Relaxed structures: Ga2TeSe

A second layer was laid on a sheet of Ga2TeSe, in different stackings. The atoms and the in-plane lattice relaxed, and the threefold axis kept the layers from sliding.

A sheet of Ga2TeSe, relaxed in PBE+D3(BJ) (GPAW):
4
Lattice="3.9325 0 0 -1.9663 3.4057 0 0 0 17.8871" pbc="T T F"
Se 1.966 1.135 6.486
Ga 0 0 7.603
Ga 0 0 10.054
Te 1.966 1.135 11.405

A sheet of Ga2TeSe, two layers, parallel, Se over Te, relaxed in PBE+D3(BJ) (GPAW):
8
Lattice="3.9291 0 0 -1.9646 3.4027 0 0 0 26.5373" pbc="T T F"
Se 1.965 1.134 6.391
Ga 0 0 7.508
Ga 0 0 9.959
Te 1.965 1.134 11.312
Se 1.965 1.134 15.227
Ga 0 0 16.345
Ga 0 0 18.794
Te 1.965 1.134 20.147

A sheet of Ga2TeSe, two layers, parallel, Se over a hollow, relaxed in PBE+D3(BJ) (GPAW):
8
Lattice="3.9351 0 0 -1.9675 3.4079 0 0 0 25.8373" pbc="T T F"
Se 1.968 1.136 6.4
Ga 0 0 7.514
Ga 0 0 9.965
Te 1.968 1.136 11.309
Se 0 2.272 14.527
Ga 1.968 1.136 15.64
Ga 1.968 1.136 18.09
Te 0 2.272 19.439

A sheet of Ga2TeSe, two layers, turned 180°, Se over Ga, relaxed in PBE+D3(BJ) (GPAW):
8
Lattice="3.9326 0 0 -1.9663 3.4057 0 0 0 25.8373" pbc="T T F"
Se 1.966 1.135 6.382
Ga 0 0 7.497
Ga 0 0 9.947
Te 1.966 1.135 11.295
Se 0 0 14.541
Ga 1.966 1.135 15.656
Ga 1.966 1.135 18.107
Te 0 0 19.457

A sheet of Ga2TeSe, two layers, turned 180°, Se over a hollow, relaxed in PBE+D3(BJ) (GPAW):
8
Lattice="3.938 0 0 -1.969 3.4104 0 0 0 25.8373" pbc="T T F"
Se 1.969 1.137 6.444
Ga 0 0 7.556
Ga 0 0 10.007
Te 1.969 1.137 11.35
Se 0 2.274 14.486
Ga 0 0 15.597
Ga 0 0 18.047
Te 0 2.274 19.395
